Computed properties of Mg2SnGeP4 (I-4)

The starting structure is a calculated one from the Open Quantum Materials Database.

Method
The geometry is from r2SCAN (our DFT code, 500 eV cutoff) under symmetry constraints. Single-point runs followed with the hybrid HSE06 (VASP). Values from PBEsol (our DFT code) and the machine-learned potential PET-MAD-S 1.6 follow a separate relaxation.

Computing times, on virtual CPUs of a shared AMD EPYC server
Method | k-points | One run
r2SCAN (our DFT code) | 6×6×6 | 51 s on 1 CPU
PBEsol (our DFT code) | 6×6×6 | 34 s on 1 CPU
mBJ (VASP) | 6×6×6 | not given
SCAN+rVV10 (VASP) | 6×6×6 | not given
HSE06 (VASP) | 3×3×3 | not given
PET-MAD-S 1.6 | n/a | under 1 s on 1 CPU
One run is the wall time to compute the 8-atom cell from scratch, at fixed geometry with those k-points, plus any analysis of its bands, orbitals and charges, which differs between methods.

The formation energy's elemental references include orthorhombic P.

Structure
The crystal is tetragonal (I-4). Its primitive cell in extended XYZ format, in Å:
8
Lattice="-2.9134 2.9134 5.5427 2.9134 -2.9134 5.5427 2.9134 2.9134 -5.5427" pbc="T T T"
Mg 0 0 0
Mg 2.913 0 2.771
P 1.545 -1.357 6.994
P 1.556 1.368 -1.451
P 1.368 4.271 1.451
P 1.357 1.545 4.091
Ge 0 2.913 2.771
Sn 0 0 5.543

Mg has 4 P at 2.53 to 2.56 Å; Sn has 4 P at 2.52 Å; Ge has 4 P at 2.34 Å.

Properties
Property | r2SCAN | HSE06 | PBEsol | PET-MAD-S 1.6
Band gap (eV) | 1.88 | 2.29 | 1.48 | n/a
Formation energy (eV/atom) | −0.404 | n/a | −0.293 | −0.404
Volume per atom (Å³) | 23.52 | n/a | 23.37 | 23.66
Mean static permittivity | 10.7 | n/a | 12.1 | n/a
Bulk modulus (GPa) | n/a | n/a | 64 | 62
Harmonic-mean hole mass (m_e) | 0.34 | n/a | 0.29 | n/a
Long-wavelength refractive index | 2.88 | n/a | 3.10 | n/a
Shear modulus (GPa) | n/a | n/a | 28 | 29
Debye temperature from elasticity (K) | n/a | n/a | 343 | 351

In r2SCAN the valence edge is mainly P p. The hybrid M05 in the program VASP has no result, as it failed a test of convergence.

Stability
At 0 K, r2SCAN finds no imaginary vibration at the zone centre.